Crystal record: Hf3Co3Ni (R-3)

The starting structure is that of Ti3Ni4 (R-3), with the Ni on one of its sites replaced by Co, and Ti replaced by Hf.

VASP relaxed the atoms and the lattice in PBE, with PBE PAW potentials (Co, Ni_pv, Hf_pv), a 520 eV cutoff, Gaussian smearing of 0.1 eV and 6×6×6 k-points along the computed cell's own vectors. The spins are collinear and spin–orbit coupling is left out, so no moment has an orbital part. An atom's moment is the part within a sphere round it, so the atoms' moments needn't add up to the cell's. In a test, a search of spin orders like the one below ended with antiparallel spins for three in four known antiferromagnets, and with parallel ones for seven in eight ferromagnets.

Computing times, on virtual CPUs of a shared Intel Xeon server
Method | k-points | Work | Runs | Total CPU time
PBE (VASP) | 6×6×6 | 1 cell of 14 atoms, relaxed | 5 | 8.6 h
A total includes any relaxation, mostly from another method's geometry, and further runs for band edges, spin states, other properties or references, whose cells and meshes can differ.

The PBE formation energy is against the pure elements, each relaxed by the same method, and has no fitted corrections. In a test on known compounds, such values lay typically 0.05 eV per atom from measured enthalpies, and over 0.18 in one case of ten. It doesn't show whether the crystal is stable against other compounds.

The crystal is trigonal, R-3 (No. 148, hexagonal axes), with a = 11.671 Å, c = 5.281 Å. These and the sites are of the conventional cell, and the computed one has 14 atoms.

Element | Site | Position | Spin moment in PBE (μB)
Co | 18f | 0.0487, 0.2536, 0.1921 | 0.30
Ni | 3a | 0, 0, 0 | −0.05
Ni | 3b | 0, 0, 1/2 | −0.02
Hf | 18f | 0.4444, 0.1521, 0.0386 | −0.04

Property | Method and value
Net spin moment of the 14-atom cell | PBE gives 1.40 μB
Formation energy | PBE gives −0.393 eV/atom
Volume | PBE gives 14.83 Å³ per atom

In PBE the state given has parallel spins, and no gap or one of under 0.1 eV. Its spins started with sizes of 2.5 μB on Co and 1.5 μB on Ni. The crystal was first relaxed from a start with parallel spins, and two other patterns of signs were then tried at that geometry. The first state is the one given. The nearest other had no atom with a moment of 0.1 μB or more, with a net moment of 0.00 μB for this cell, and lay within 1 meV per atom of Co or Ni of it, above or below. So small a difference leaves the true order open. The relaxation kept the symmetry of the atoms and their starting spins. Any distortions of under 0.02 Å were then averaged out.